Computed properties of Li3Ge2 (P4/mbm)

Li3Ge2 was built from Hf3Ge2 (P4/mbm) by replacing Hf by Li.

The geometry is from r2SCAN (VASP, 520 eV cutoff) under symmetry constraints. Values from PBE (GPAW) and the machine-learned potential PET-OMat-S follow a separate relaxation.

Computing times, on virtual CPUs of a shared server
Method | k-points | One run
r2SCAN (VASP) | 5×5×9 | not given
r2SCAN (GPAW) | 5×5×9 | 64 s on 2 CPUs
PBE (GPAW) | 5×5×9 | 26 s on 2 CPUs
MS2 (GPAW) | 5×5×9 | 71 s on 2 CPUs
PET-OMat-S | n/a | under 1 s on 1 CPU
One run is the wall time to compute the 10-atom cell from scratch, at fixed geometry with those k-points, plus any analysis of its bands, orbitals and charges, which differs between methods.

A machine-learned potential finds that this structure, once disturbed, distorts and gains at least 18 meV per atom. The density of states is a broadened average over interpolated bands, and can be 20% or more from the value at the Fermi level itself. The orbitals' densities at the program's own Fermi level add up to more than the r2SCAN density of states. Two such values in three are over 10% too low, and some by half.

The crystal is tetragonal, P4/mbm (No. 127), with a = 7.245 Å, c = 3.167 Å. Its sites are Ge 4g (0.121, 0.379, 0); Li 2a (0, 0, 0), 4h (0.321, 0.179, 1/2).

At 0 K, PBE finds no imaginary vibration at the zone centre, though PET-OMat-S finds it unstable, with imaginary vibration in a supercell of 40 atoms (down to 99i cm⁻¹).

Formation energy (eV/atom): r2SCAN gives −0.283, PBE gives −0.260, PET-OMat-S gives −0.274
Volume per atom (Å³): r2SCAN gives 16.63, PBE gives 17.15, PET-OMat-S gives 16.97
Bulk modulus (GPa): PBE gives 35, PET-OMat-S gives 34
Density of states at E_F (states/eV per atom): r2SCAN gives 0.27, PBE gives 0.28
Highest phonon at Γ (cm⁻¹): PBE gives 407, PET-OMat-S gives 396

It has no band gap in r2SCAN, and the states at the Fermi level are mainly Ge p. With 6×6×12 k-points in place of 5×5×9, r2SCAN gives a density of states at E_F of 0.24 states/eV per atom.